Relaxed structures: InGa4As5

A uniaxial stress strained InGa4As5 along [1-100]. Positive strain is tensile. Indices refer to the conventional cell of the ordered crystal (R3m). On the cubic axes of the simpler crystal in which Ga and In aren't told apart, [1-100] is of the type <211>. The atoms and the rest of the lattice relaxed, so that the only stress is the imposed one.

InGa4As5 (R3m), -1.6% uniaxial strain along [1-100], relaxed in PBE (VASP):
{"group": "Cm", "cell": {"a": 7.035, "b": 4.149, "c": 17.072, "beta": 97.53}, "sites": [["As", "2a", 0.0508, 0, 0.1545], ["As", "2a", 0.1523, 0.5, 0.959], ["As", "2a", 0.2455, 0, 0.7394], ["As", "2a", 0.3476, 0.5, 0.5451], ["As", "2a", 0.4492, 0, 0.3498], ["Ga", "2a", 0.0031, 0, 0.0073], ["Ga", "2a", 0.1982, 0, 0.593], ["Ga", "2a", 0.2999, 0.5, 0.3979], ["Ga", "2a", 0.4016, 0, 0.2026], ["In", "2a", 0.1019, 0.5, 0.8014]]}

InGa4As5 (R3m), -0.8% uniaxial strain along [1-100], relaxed in PBE (VASP):
{"group": "Cm", "cell": {"a": 7.092, "b": 4.138, "c": 17.061, "beta": 97.78}, "sites": [["As", "2a", 0.0511, 0, 0.1546], ["As", "2a", 0.1527, 0.5, 0.9591], ["As", "2a", 0.2461, 0, 0.7396], ["As", "2a", 0.348, 0.5, 0.5452], ["As", "2a", 0.4496, 0, 0.3499], ["Ga", "2a", 0.0027, 0, 0.0071], ["Ga", "2a", 0.198, 0, 0.593], ["Ga", "2a", 0.2995, 0.5, 0.3978], ["Ga", "2a", 0.4011, 0, 0.2025], ["In", "2a", 0.1012, 0.5, 0.8012]]}

InGa4As5 (R3m), +0.8% uniaxial strain along [1-100], relaxed in PBE (VASP):
{"group": "Cm", "cell": {"a": 7.207, "b": 4.118, "c": 17.039, "beta": 98.28}, "sites": [["As", "2a", 0.0496, 0.5, 0.6499], ["As", "2a", 0.1511, 0, 0.4545], ["As", "2a", 0.2528, 0.5, 0.26], ["As", "2a", 0.3467, 0, 0.0408], ["As", "2a", 0.4482, 0.5, 0.8453], ["Ga", "2a", 0.0996, 0.5, 0.7977], ["Ga", "2a", 0.201, 0, 0.6023], ["Ga", "2a", 0.3026, 0.5, 0.4071], ["Ga", "2a", 0.4981, 0.5, 0.9931], ["In", "2a", 0.4003, 0, 0.1991]]}

InGa4As5 (R3m), +1.6% uniaxial strain along [1-100], relaxed in PBE (VASP):
{"group": "Cm", "cell": {"a": 7.264, "b": 4.109, "c": 17.027, "beta": 98.51}, "sites": [["As", "2a", 0.0493, 0.5, 0.6498], ["As", "2a", 0.1507, 0, 0.4544], ["As", "2a", 0.2525, 0.5, 0.2599], ["As", "2a", 0.3464, 0, 0.0407], ["As", "2a", 0.4479, 0.5, 0.8452], ["Ga", "2a", 0.0999, 0.5, 0.7978], ["Ga", "2a", 0.2012, 0, 0.6024], ["Ga", "2a", 0.3028, 0.5, 0.4072], ["Ga", "2a", 0.4983, 0.5, 0.9933], ["In", "2a", 0.401, 0, 0.1993]]}

InGa4As5 (R3m), +1.6% uniaxial strain along [1-100], other dimensions held, relaxed in PBE (VASP):
{"group": "Cm", "cell": {"a": 7.264, "b": 4.128, "c": 17.056, "beta": 98.16}, "sites": [["As", "2a", 0.0493, 0.5, 0.6498], ["As", "2a", 0.151, 0, 0.4544], ["As", "2a", 0.2526, 0.5, 0.2598], ["As", "2a", 0.3461, 0, 0.0408], ["As", "2a", 0.4478, 0.5, 0.8453], ["Ga", "2a", 0.0997, 0.5, 0.7978], ["Ga", "2a", 0.2012, 0, 0.6024], ["Ga", "2a", 0.303, 0.5, 0.4071], ["Ga", "2a", 0.498, 0.5, 0.9933], ["In", "2a", 0.4012, 0, 0.1994]]}
